Relaxed structures: InGa2N3

In InGa2N3, every N atom was replaced by P, As or Sb. Each began in the structure of InGa2N3, and the atoms and the lattice relaxed within its symmetry.

InGa2P3 (Cmc21), relaxed in PBEsol (VASP):
{"group": "Cmc2_1", "cell": {"a": 11.804, "b": 6.817, "c": 6.468}, "sites": [["Ga", "8b", 0.1694, 0.1634, 0.0061], ["In", "4a", 0, 0.3283, 0.5059], ["P", "4a", 0, 0.3137, 0.1138], ["P", "8b", 0.1765, 0.1576, 0.64]]}

InGa2As3 (Cmc21), relaxed in PBEsol (VASP):
{"group": "Cmc2_1", "cell": {"a": 12.27, "b": 7.086, "c": 6.727}, "sites": [["As", "4a", 0, 0.3147, 0.1148], ["As", "8b", 0.1759, 0.1583, 0.6396], ["Ga", "8b", 0.1693, 0.1634, 0.0061], ["In", "4a", 0, 0.3287, 0.5057]]}
